Crystal record: HgIn2As2Br2 (C2)

The starting structure is that of ZnIn2Te4 (I-4), with Zn replaced by Hg and Te replaced by equal parts of As and Br in one ordered arrangement.

How was it computed?
VASP relaxed the cell in PBE, with PBE PAW potentials (As, Br, In_d, Hg), a 450 eV cutoff, Gaussian smearing of 0.02 eV. That geometry also served for the hybrid HSE06@PBE (GPAW). A copy was also relaxed with the machine-learned potential MACE-MPA-0.

Computing times, on virtual CPUs of a shared server
Method | k-points | One run
PBE (VASP) | 5×5×6 | not given
HSE06@PBE (GPAW) | 3×3×3 | 3.9 min on 2 CPUs
MACE-MPA-0 | n/a | under 1 s on 1 CPU
One run is the wall time to compute the 7-atom cell from scratch, at fixed geometry with those k-points, plus any analysis of its bands, orbitals and charges, which differs between methods.

Spin-orbit coupling is left out of the properties listed below, though the crystal holds Hg. The formation energy's elemental references include the Br2 molecule.

Where are the atoms?
The crystal is monoclinic (C2). Its primitive cell in POSCAR format:
HgIn2As2Br2
1.0
-3.0519 -5.8595 -3.2732
-3.0519 5.8595 -3.2732
6.4357 0 -0.0002
As Br In Hg
2 2 2 1
Direct
0.8861 0.6063 0.0375
0.3937 0.1139 0.9625
0.1167 0.4053 0.5417
0.5947 0.8833 0.4583
0.4962 0.5038 0
0.6942 0.3058 0.5
0.0684 0.9316 0

What is known of its stability?
At 0 K, PBE finds no imaginary vibration at the zone centre.

What does the calculation predict?
Property | Method and value
Band gap (eV) | PBE gives 1.25, HSE06@PBE gives 1.79
Formation energy (eV/atom) | PBE gives −0.338, MACE-MPA-0 gives −0.354
Volume per atom (Å³) | PBE gives 35.27, MACE-MPA-0 gives 34.44
Bulk modulus (GPa) | MACE-MPA-0 gives 12
Harmonic-mean electron mass (m_e) | PBE gives 0.294
Highest TO phonon at Γ (cm⁻¹) | PBE gives 233, MACE-MPA-0 gives 227

In PBE the gap is indirect; the valence edge is mainly As p.